Relaxed structures: BeZnS2

The crystal structure of BeZnS2 was changed from P-4m2 to Pmc21 or Pmn21. The composition was held, and the atoms and the lattice relaxed within each structure's symmetry.

BeZnS2 (P-4m2), relaxed in OFR2 (VASP):
{"group": "P-4m2", "cell": {"a": 3.594, "c": 5.173}, "sites": [["Be", "1c", 0.5, 0.5, 0.5], ["S", "2g", 0, 0.5, 0.277], ["Zn", "1a", 0, 0, 0]]}

BeZnS2 (Pmn21), relaxed in LDA (GPAW):
{"group": "Pmn2_1", "cell": {"a": 3.557, "b": 7.149, "c": 5.044}, "sites": [["Be", "2a", 0, 0.6153, 0.9984], ["S", "2a", 0, 0.3924, 0.729], ["S", "2a", 0, 0.8594, 0.7772], ["Zn", "2a", 0, 0.1362, 0.9996]]}

BeZnS2 (Pmn21), relaxed in OFR2 (VASP):
{"group": "Pmn2_1", "cell": {"a": 3.599, "b": 7.247, "c": 5.109}, "sites": [["Be", "2a", 0, 0.6154, 0.9975], ["S", "2a", 0, 0.3931, 0.7286], ["S", "2a", 0, 0.8594, 0.7784], ["Zn", "2a", 0, 0.1373, 0.9997]]}
